Computed properties of Ga3AlAsP2Sb (Pmm2)

Ga3AlAsP2Sb was built from Ga3AlAs3Sb (Pmm2; itself made from GaAs by substitution) by replacing 66.7% of the As by P in an ordered pattern.

PBEsol: plane-wave DFT (our DFT code), gave the structure
HSE06@PBE: hybrid DFT (GPAW), at the PBEsol geometry
PET-OMat-S: machine-learned potential, relaxed for itself

Computing times, on virtual CPUs of a shared Intel Xeon (Granite Rapids) server
Method | k-points | One run
PBEsol (our DFT code) | 6×3×5 | 62 s on 1 CPU
HSE06@PBE (GPAW) | 4×2×3 | not given
PET-OMat-S | n/a | under 1 s on 1 CPU
One run is the wall time to compute the 8-atom cell from scratch, at fixed geometry with those k-points, plus any analysis of its bands, orbitals and charges, which differs between methods.

The formation energy's elemental references include orthorhombic P.

{"space_group": "Pmm2 (No. 25)", "abc_angstrom": [4.006, 8.018, 5.658], "angles": [90, 90, 90], "sites": [["Al", "1c", 0.5, 0, 0.5001], ["Ga", "2g", 0, 0.2374, 0.9825], ["Ga", "1d", 0.5, 0.5, 0.5361], ["P", "2h", 0.5, 0.2428, 0.7494], ["As", "1a", 0, 0, 0.2494], ["Sb", "1b", 0, 0.5, 0.2505]]}

Al has 2 As at 2.45 and 2 P at 2.40 Å.

Property | Method and value
Band gap (eV) | PBEsol gives 0.49, HSE06@PBE gives 1.19
Formation energy (eV/atom) | PBEsol gives −0.304, PET-OMat-S gives −0.329
Volume per atom (Å³) | PBEsol gives 22.72, PET-OMat-S gives 23.63
Bulk modulus (GPa) | PBEsol gives 72, PET-OMat-S gives 62
Shear modulus (GPa) | PBEsol gives 42, PET-OMat-S gives 39

In PBEsol the gap is nearly direct; the valence edge is mainly Sb p and Ga p; the conduction edge is mainly P s, Ga s and Ga p.

At 0 K, PBEsol finds no imaginary vibration at the zone centre. Its PBEsol energy of mixing from Ga3AlAs3Sb and Ga3AlP3Sb in the Pmm2 structure is +10 meV/atom.